Computed properties of RbAuTe2 (P63/mmc)

RbAuTe2 was built from RbYTe2 (P63/mmc) by replacing Y by Au.

Structure relaxed by PBEsol in our DFT code. Relaxed separately: the machine-learned potential MACE-MPA-0 and r2SCAN (our DFT code).

Computing times, on virtual CPUs of a shared Intel Xeon (Granite Rapids) server
Method | k-points | One run
PBEsol (our DFT code) | 9×9×2 | 74 s on 1 CPU
r2SCAN (our DFT code) | 9×9×2 | 38 s on 1 CPU
HSEsol (VASP) | 5×5×1 | not given
MACE-MPA-0 | n/a | under 1 s on 1 CPU
One run is the wall time to compute the 8-atom cell from scratch, at fixed geometry with those k-points, plus any analysis of its bands, orbitals and charges, which differs between methods.

A machine-learned potential finds that this structure, once disturbed, distorts and gains at least 105 meV per atom. The density of states is a broadened average over interpolated bands, and can be 20% or more from the value at the Fermi level itself.

The crystal is hexagonal (P63/mmc). Its primitive cell in fractional coordinates:
a, b, c = 4.189, 4.189, 16.991 Å; α, β, γ = 90°, 90°, 120°
Rb 0.3333 0.6667 0.25
Rb 0.6667 0.3333 0.75
Au 0 0 0
Au 0 0 0.5
Te 0.3333 0.6667 0.5865
Te 0.6667 0.3333 0.0865
Te 0.6667 0.3333 0.4135
Te 0.3333 0.6667 0.9135

At 0 K, PBEsol finds it unstable, with imaginary vibration at the zone centre (down to 31i cm⁻¹).

Property | Method and value
Formation energy (eV/atom) | PBEsol gives −0.248, MACE-MPA-0 gives −0.292, r2SCAN gives −0.317
Volume per atom (Å³) | PBEsol gives 32.27, MACE-MPA-0 gives 33.47, r2SCAN gives 33.51
Density of states at E_F (states/eV per atom) | PBEsol gives 1.02, r2SCAN gives 1.04
Highest phonon at Γ (cm⁻¹) | PBEsol gives 129, MACE-MPA-0 gives 128

It has no band gap in PBEsol, and the states at the Fermi level are mainly Te p.